Computed properties of CoAu3In3Sn (Pmm2)

The starting structure is that of Au4In3Sn (Pmm2), with 1/4 of the Au replaced by Co in one ordered arrangement.

The geometry is from PBEsol (VASP, 450 eV cutoff) under symmetry constraints. Single-point runs followed with r2SCAN (VASP).

Computing times, on virtual CPUs of a shared Intel Xeon server
Method | k-points | One run
PBEsol (VASP) | 10×8×4 | 3.7 min on 8 CPUs
r2SCAN (VASP) | 10×8×4 | 7.2 min on 12 CPUs
One run is the wall time to compute the 8-atom cell from scratch, at fixed geometry with those k-points, plus any analysis of its bands, orbitals and charges, which differs between methods.

The density of states is a broadened average over interpolated bands, and can be 20% or more from the value at the Fermi level itself. The spins were started parallel.

Method | Formation energy (eV/atom) | Spin moment per atom (μB) | Volume per atom (Å³) | Density of states within 0.4 eV of E_F (states/eV per atom)
PBEsol | −0.098 | 0.09 | 19.38 | 0.55
r2SCAN | n/a | 0.18 | n/a | 0.36

It has no band gap in PBEsol.

{"space_group": "Pmm2 (No. 25)", "abc_angstrom": [3.507, 4.279, 10.331], "angles": [90, 90, 90], "sites": [["Co", "1b", 0, 0.5, 0.5747], ["In", "1b", 0, 0.5, 0.829], ["In", "1a", 0, 0, 0.1496], ["In", "1c", 0.5, 0, 0.6441], ["Sn", "1d", 0.5, 0.5, 0.3719], ["Au", "1d", 0.5, 0.5, 0.095], ["Au", "1a", 0, 0, 0.4213], ["Au", "1c", 0.5, 0, 0.9144]]}